Magnetic moments of NdCo2Ga4 (Cmcm)

The starting structure is that of CePd2Sn4 (Cmcm), with Ce replaced by Nd, Pd replaced by Co, and Sn replaced by Ga.

Method
VASP relaxed the atoms and the lattice in PBE, with PBE PAW potentials (Co, Ga_d, Nd_3), a 520 eV cutoff, Gaussian smearing of 0.1 eV and 5×5×5 k-points along the computed cell's own vectors. The spins are collinear and spin–orbit coupling is left out, so no moment has an orbital part. An atom's moment is the part within a sphere round it, so the atoms' moments needn't add up to the cell's.

Computing times, on virtual CPUs of a shared Intel Xeon server
Method | k-points | Work | Runs | Total CPU time
PBE (VASP) | 5×5×5 | 1 cell of 14 atoms, relaxed | 5 | 5.9 h
A total includes any relaxation, mostly from another method's geometry, and further runs for band edges, spin states, other properties or references, whose cells and meshes can differ.

The 4f electrons of Nd are frozen in the core, as in Nd³⁺, so no computed moment includes theirs. By Hund's rules the free ion has 3.27 μB, from spin and orbit together, and a crystal's field can lower that. The PBE formation energy is against the pure elements, each relaxed by the same method, and has no fitted corrections. In a test on known compounds, such values lay typically 0.05 eV per atom from measured enthalpies, and over 0.18 in one case of ten. It doesn't show whether the crystal is stable against other compounds.

Structure
The crystal is orthorhombic (Cmcm). Its 14-atom cell in extended XYZ format, in Å:
14
Lattice="7.5161 -3.0101 0 7.5161 3.0101 0 0 0 5.2941" pbc="T T T"
Co 12.549 0 0
Co 12.549 0 2.647
Co 2.483 0 0
Co 2.483 0 2.647
Ga 4.317 1.085 3.971
Ga 4.317 -1.085 1.324
Ga 10.715 -1.085 1.324
Ga 10.715 1.085 3.971
Ga 9.044 -1.22 3.971
Ga 9.044 1.22 1.324
Ga 5.988 1.22 1.324
Ga 5.988 -1.22 3.971
Nd 7.516 1.661 3.971
Nd 7.516 -1.661 1.324

Spin moments in μB, without the 4f electrons of Nd, in the same order of atoms:
PBE: 0.00 0.00 0.00 0.00 0.00 0.00 0.00 0.00 0.00 0.00 0.00 0.00 0.00 0.00

Results
Net spin moment of the 14-atom cell, without the 4f electrons of Nd: PBE gives 0.00 μB
Formation energy: PBE gives −0.346 eV/atom
Volume: PBE gives 17.11 Å³ per atom

In PBE the state given has no atom with a moment of 0.1 μB or more, and no gap or one of under 0.1 eV. Its spins started with sizes of 2.5 μB on Co. The crystal was first relaxed from a start with parallel spins, and two other patterns of signs were then tried at that geometry. Both ended with much the same moments as the first. An order that wasn't tried may lie lower. The relaxation kept the symmetry of the atoms and their starting spins. Any distortions of under 0.02 Å were then averaged out.